Relaxed structures: Ca2CuO3

The amount of Bi in Ca2CuO3 was varied, by putting it in place of one Cu atom in cells of 54 and 30 atoms. In each cell the atoms and the lattice relaxed.

Ca2CuO3 (Immm), relaxed in r2SCAN+D3(BJ)+SOC:
{"group": "Immm", "cell": {"a": 3.223, "b": 3.77, "c": 12.06}, "sites": [["Ca", "4i", 0, 0, 0.3508], ["Cu", "2a", 0, 0, 0], ["O", "2d", 0, 0.5, 0], ["O", "4i", 0, 0, 0.1603]]}

Ca2CuO3 (Immm), relaxed in HSEsol:
{"group": "Immm", "cell": {"a": 3.215, "b": 3.76, "c": 11.987}, "sites": [["Ca", "4i", 0, 0, 0.3507], ["Cu", "2a", 0, 0, 0], ["O", "2d", 0, 0.5, 0], ["O", "4i", 0, 0, 0.1598]]}

Bi substituting for Cu in Ca2CuO3 (Immm), 11.1% Bi, relaxed in r2SCAN:
{"group": "Imm2", "cell": {"a": 11.455, "b": 12.249, "c": 9.814}, "sites": [["Bi", "2a", 0, 0, 0.9405], ["Ca", "4d", 0, 0.3507, 0.3328], ["Ca", "4d", 0, 0.3508, 0.666], ["Ca", "4d", 0, 0.3543, 0.9994], ["Ca", "8e", 0.1639, 0.1474, 0.5028], ["Ca", "8e", 0.1645, 0.1491, 0.1719], ["Ca", "8e", 0.183, 0.1583, 0.828], ["Cu", "2a", 0, 0, 0.3395], ["Cu", "2a", 0, 0, 0.6621], ["Cu", "4c", 0.164, 0.5, 0.5012], ["Cu", "4c", 0.1657, 0.5, 0.167], ["Cu", "4c", 0.1676, 0.5, 0.8333], ["O", "2b", 0, 0.5, 0.1653], ["O", "2b", 0, 0.5, 0.4972], ["O", "2b", 0, 0.5, 0.8304], ["O", "4c", 0.1657, 0, 0.3399], ["O", "4c", 0.1688, 0, 0.6726], ["O", "4c", 0.1698, 0, 0.0235], ["O", "4d", 0, 0.1597, 0.3352], ["O", "4d", 0, 0.1627, 0.6649], ["O", "4d", 0, 0.1692, 0.0101], ["O", "8e", 0.1651, 0.3389, 0.4964], ["O", "8e", 0.1661, 0.3387, 0.1672], ["O", "8e", 0.1689, 0.3408, 0.832]]}

Bi substituting for Cu in Ca2CuO3 (Immm), 11.1% Bi, relaxed in PBEsol:
{"group": "Imm2", "cell": {"a": 11.453, "b": 12.138, "c": 9.761}, "sites": [["Bi", "2a", 0, 0, 0.9393], ["Ca", "4d", 0, 0.3505, 0.6662], ["Ca", "4d", 0, 0.3508, 0.3328], ["Ca", "4d", 0, 0.3546, 0.9993], ["Ca", "8e", 0.1636, 0.1472, 0.503], ["Ca", "8e", 0.1642, 0.1488, 0.1718], ["Ca", "8e", 0.1845, 0.1579, 0.8285], ["Cu", "2a", 0, 0, 0.3398], ["Cu", "2a", 0, 0, 0.6617], ["Cu", "4c", 0.1636, 0.5, 0.5012], ["Cu", "4c", 0.1657, 0.5, 0.167], ["Cu", "4c", 0.1677, 0.5, 0.8331], ["O", "2b", 0, 0.5, 0.1651], ["O", "2b", 0, 0.5, 0.4975], ["O", "2b", 0, 0.5, 0.8303], ["O", "4c", 0.1657, 0, 0.3393], ["O", "4c", 0.1688, 0, 0.6728], ["O", "4c", 0.1712, 0, 0.0215], ["O", "4d", 0, 0.1598, 0.3354], ["O", "4d", 0, 0.1624, 0.6647], ["O", "4d", 0, 0.1699, 0.0119], ["O", "8e", 0.1644, 0.3384, 0.4964], ["O", "8e", 0.166, 0.3386, 0.1674], ["O", "8e", 0.1691, 0.3405, 0.832]]}

Bi substituting for Cu in Ca2CuO3 (Immm), 20% Bi, relaxed in r2SCAN:
30
Lattice="-6.5945 3.8037 0 4.9515 1.9111 -6.2252 -4.9515 -1.9111 -6.2252" pbc="T T T"
Ca -4.914 1.862 -10.587
Ca -1.689 2.076 -10.482
O 0.036 0.019 -10.311
O -8.271 1.892 -8.206
O -4.999 1.898 -8.249
O -1.755 1.937 -8.226
O 1.596 1.905 -8.215
Ca -3.433 3.672 -8.176
Ca -3.26 0.003 -8.101
Ca -0.02 0.03 -8.029
O -8.129 0.014 -6.214
O -4.661 0.012 -6.214
O -1.62 -0.008 -6.214
Cu -8.223 1.904 -6.214
Cu -4.935 1.909 -6.214
Cu -1.679 1.898 -6.214
Cu 1.625 1.917 -6.214
Bi 4.41 1.906 -6.214
O -4.937 3.799 -6.214
O -1.325 3.797 -6.214
Ca -0.02 0.03 -4.398
Ca -3.26 0.003 -4.327
Ca -3.433 3.672 -4.252
O -8.271 1.892 -4.222
O -4.999 1.898 -4.179
O -1.755 1.937 -4.202
O 1.596 1.905 -4.212
O 0.036 0.019 -2.117
Ca -1.689 2.076 -1.945
Ca -4.914 1.862 -1.841

Bi substituting for Cu in Ca2CuO3 (Immm), 20% Bi, relaxed in PBEsol:
30
Lattice="-6.5492 3.8177 0 4.9187 1.9203 -6.1499 -4.9187 -1.9203 -6.1499" pbc="T T T"
Ca -4.882 1.871 -10.47
Ca -1.67 2.104 -10.369
O -6.479 3.837 -10.18
O -8.204 1.897 -8.109
O -4.961 1.912 -8.149
O -1.741 1.932 -8.132
O 1.582 1.916 -8.112
Ca -3.398 3.665 -8.064
Ca -3.237 -0.003 -8.006
Ca -0.014 0.036 -7.929
O -8.1 0.016 -6.139
O -4.665 0.037 -6.139
O -1.618 -0.013 -6.139
Cu -8.167 1.911 -6.139
Cu -4.904 1.926 -6.139
Cu -1.676 1.89 -6.139
Cu 1.615 1.927 -6.139
Bi 4.374 1.92 -6.139
O -4.894 3.816 -6.139
O -1.376 3.782 -6.139
Ca -3.237 -0.003 -4.272
Ca -0.014 0.036 -4.349
O -8.204 1.897 -4.168
O 1.582 1.916 -4.165
Ca -3.398 3.665 -4.214
O -4.961 1.912 -4.128
O -1.741 1.932 -4.145
O -6.479 3.837 -2.098
Ca -1.67 2.104 -1.908
Ca -4.882 1.871 -1.808

Bi substituting for Cu in Ca2CuO3 (Immm), 20% Bi, relaxed in r2SCAN+D3(BJ)+SOC:
30
Lattice="-6.5387 3.7969 0 4.9077 1.9044 -6.1961 -4.9077 -1.9044 -6.1961" pbc="T T T"
Ca -4.874 1.863 -10.536
Ca -1.672 2.065 -10.439
O -6.495 3.81 -10.259
O -8.195 1.891 -8.17
O -4.95 1.897 -8.208
O -1.728 1.928 -8.19
O 1.586 1.905 -8.18
Ca -3.232 0.003 -8.065
Ca -3.391 3.668 -8.132
Ca -0.018 0.03 -7.99
O -8.079 0.021 -6.185
O -4.636 0.023 -6.185
O -1.611 -0.011 -6.185
Cu -8.156 1.903 -6.185
Cu -4.895 1.912 -6.185
Cu -1.664 1.886 -6.185
Cu 1.597 1.915 -6.185
Bi 4.36 1.902 -6.185
O -4.898 3.796 -6.185
O -1.346 3.776 -6.185
Ca -0.018 0.03 -4.379
Ca -3.232 0.003 -4.305
O -8.195 1.891 -4.2
O -4.95 1.897 -4.162
O -1.728 1.928 -4.179
O 1.586 1.905 -4.19
Ca -3.391 3.668 -4.238
O -6.495 3.81 -2.11
Ca -1.672 2.065 -1.93
Ca -4.874 1.863 -1.834
